Relaxed structures: GaAl7N8

One point defect at a time was put into GaAl7N8: N vacancy (site 2 of 8); N vacancy (site 8 of 8); Al vacancy (site 6 of 7). The perfect cell has 32 atoms. Its lattice was held, and the atoms relaxed.

GaAl7N8 (Cm), relaxed in LDA (VASP):
{"group": "Cm", "cell": {"a": 20.64, "b": 3.102, "c": 5.371, "beta": 105.07}, "sites": [["Al", "2a", 0.1249, 0.5, 0.2921], ["Al", "2a", 0.2504, 0, 0.5826], ["Al", "2a", 0.2508, 0.5, 0.0854], ["Al", "2a", 0.3746, 0, 0.0413], ["Al", "2a", 0.3751, 0.5, 0.5416], ["Al", "2a", 0.4989, 0, 0.8326], ["Al", "2a", 0.4992, 0.5, 0.3318], ["Ga", "2a", 0.1253, 0, 0.7918], ["N", "2a", 0.0935, 0.5, 0.9329], ["N", "2a", 0.0943, 0, 0.4215], ["N", "2a", 0.2201, 0.5, 0.3869], ["N", "2a", 0.2227, 0, 0.8895], ["N", "2a", 0.3454, 0, 0.678], ["N", "2a", 0.3455, 0.5, 0.1794], ["N", "2a", 0.4695, 0, 0.1363], ["N", "2a", 0.4699, 0.5, 0.6362]]}

A neutral N vacancy (site 2 of 8) in GaAl7N8 (Cm), 32-atom cell, spin-polarized, relaxed in LDA (VASP):
31
Lattice="1.4006 -3.1022 -5.185 1.4006 3.1022 -5.185 8.9202 -1.5511 5.1893" pbc="T T T"
Al 2.341 -0.007 -8.658
N 5.297 0.002 -7.846
N 2.437 -0.004 -6.771
Al 4.271 -0.002 -6.27
Al 1.636 1.552 -6.049
N 7.26 0 -5.469
N 4.616 -1.55 -5.255
N 4.614 1.55 -5.257
Al 6.451 -1.555 -4.753
N 1.735 -1.551 -4.187
N 1.761 1.55 -4.17
N 9.443 -1.557 -3.967
Al 3.579 -1.549 -3.682
Al 3.583 1.549 -3.676
Al 0.94 0.007 -3.473
N 6.513 -1.559 -2.877
N 6.509 1.557 -2.878
N 3.91 -0.003 -2.66
Ga 8.403 -1.644 -2.288
Al 5.722 -3.102 -2.166
Al 5.747 -0.002 -2.159
N 1.041 0.004 -1.586
N 8.739 0.002 -1.316
Al 2.878 0.001 -1.087
Al 10.55 -3.103 -0.876
N 5.849 0 -0.279
Al 7.674 -3.101 0.248
Al 7.678 0.001 0.217
Al 5.049 -1.548 0.43
N 8.043 -1.543 1.217
Ga 7.001 -1.459 2.892

A neutral N vacancy (site 8 of 8) in GaAl7N8 (Cm), 32-atom cell, spin-polarized, relaxed in LDA (VASP):
31
Lattice="1.4006 -3.1022 -5.185 1.4006 3.1022 -5.185 8.9202 -1.5511 5.1893" pbc="T T T"
Al 2.35 0.001 -8.644
N 2.468 0 -6.764
Al 4.305 -0.001 -6.282
Al 1.666 -1.551 -6.041
Al 1.664 1.551 -6.043
N 7.242 0.001 -5.46
N 4.617 -1.558 -5.256
N 4.616 1.557 -5.255
Al 6.435 -1.557 -4.761
N 1.767 -1.556 -4.156
N 1.766 1.557 -4.157
N 9.447 -1.551 -3.973
Al 3.599 -1.569 -3.66
Al 3.598 1.57 -3.659
Al 0.958 0 -3.454
N 6.48 -1.558 -2.878
N 6.481 1.56 -2.877
N 3.904 0 -2.647
Ga 8.368 -1.556 -2.373
Al 5.646 -3.102 -2.166
Al 5.718 0.001 -2.149
N 1.046 0 -1.575
N 8.754 -3.102 -1.311
N 8.75 -0.002 -1.315
Al 2.868 0 -1.082
N 5.858 0 -0.271
Al 7.68 -3.101 0.218
Al 7.687 -0.002 0.222
Al 5.034 -1.544 0.425
N 8.051 -1.552 1.213
Ga 6.971 -1.547 2.812
